Computed properties of Y2Co4In3 (P-3m1)

This crystal was modelled from Y2Pd4In3 (P-3m1) by replacing Pd by Ni, then replacing Ni by Co.

Method
The geometry is from PBEsol (VASP, 450 eV cutoff) under symmetry constraints. Single-point runs followed with r2SCAN (GPAW). Values from the machine-learned potential PET-OMat-S follow a separate relaxation.

Computing times, on virtual CPUs of a shared Intel Xeon server
Method | k-points | One run
PBEsol (VASP) | 8×8×4 | not given
r2SCAN (GPAW) | 8×8×4 | 6 min on 8 CPUs
PET-OMat-S | n/a | under 1 s on 1 CPU
One run is the wall time to compute the 9-atom cell from scratch, at fixed geometry with those k-points, plus any analysis of its bands, orbitals and charges, which differs between methods.

The density of states is a broadened average over interpolated bands, and can be 20% or more from the value at the Fermi level itself. Bulk Y2Co4In3 was computed with parallel spins. At its relaxed geometry under PBEsol, the lower of two antiparallel starts ends about 25 meV per magnetic atom higher, and no other order was tried.

Structure
The crystal is trigonal, P-3m1 (No. 164), with a = 4.558 Å, c = 8.491 Å. Its sites are Y 2d (1/3, 2/3, 0.214); Co 2c (0, 0, 0.366), 2d (2/3, 1/3, 0.099); In 1a (0, 0, 0), 2d (2/3, 1/3, 0.411).

Properties
Property | PBEsol | PET-OMat-S | r2SCAN
Formation energy (eV/atom) | −0.122 | −0.096 | n/a
Spin moment per atom (μB) | 0.34 | n/a | 0.41
Volume per atom (Å³) | 16.97 | 17.83 | n/a
Bulk modulus (GPa) | n/a | 92 | n/a
Density of states at E_F (states/eV per atom) | 0.43 | n/a | 0.78

It has no band gap in PBEsol, and the states at the Fermi level are mainly Co d.

Stability
At 0 K, PET-OMat-S finds it unstable, with imaginary vibration in a supercell of 72 atoms (down to 33i cm⁻¹).